WMo4As2P3 (Cm)

This crystal was built from WMo4P5 (Cm; itself made from MoP by substitution) by replacing 40% of the P by As in an ordered pattern.

We optimised the atoms and lattice with plane-wave PBEsol in GPAW, keeping the symmetry. For comparison we relaxed it with the machine-learned potential SevenNet-0.

Computing times, on virtual CPUs of a shared server
Method | k-points | One run
PBEsol (GPAW) | 10×5×10 | 4.4 min on 8 CPUs
rSCAN (VASP) | 10×5×10 | not given
SevenNet-0 | n/a | under 1 s on 1 CPU
One run is the wall time to compute the 10-atom cell from scratch, at fixed geometry with those k-points, plus any analysis of its bands, orbitals and charges, which differs between methods.

The density of states is a broadened average over interpolated bands, and can be 20% or more from the value at the Fermi level itself. The formation energy's elemental references include orthorhombic P.

The crystal is monoclinic (Cm). Its primitive cell in extended XYZ format, in Å:
10
Lattice="0 3.249 0 -0.6798 0 6.4789 7.0598 -1.6245 -0.0155" pbc="T T T"
P 1.824 1.625 0.214
P 4.147 1.625 5.382
P 0.084 0 4.106
As 3.019 0 2.816
As 5.932 0 1.49
Mo -0.662 0 6.419
Mo 1.123 1.625 2.596
Mo 2.275 0 5.232
Mo 4.049 1.625 1.197
W 5.291 0 3.955

Method | Formation energy (eV/atom) | Volume per atom (Å³) | Bulk modulus (GPa) | Density of states within 0.4 eV of E_F (states/eV per atom)
PBEsol | −0.508 | 14.86 | n/a | 0.42
SevenNet-0 | −0.447 | 15.63 | 156 | n/a

It has no band gap in PBEsol, and the states at the Fermi level are mainly Mo d.

At 0 K, SevenNet-0 finds no imaginary vibration in a supercell of 80 atoms. Its PBEsol energy of mixing from WMo4P5 and WMo4As5 in the Cm structure is +9 meV/atom.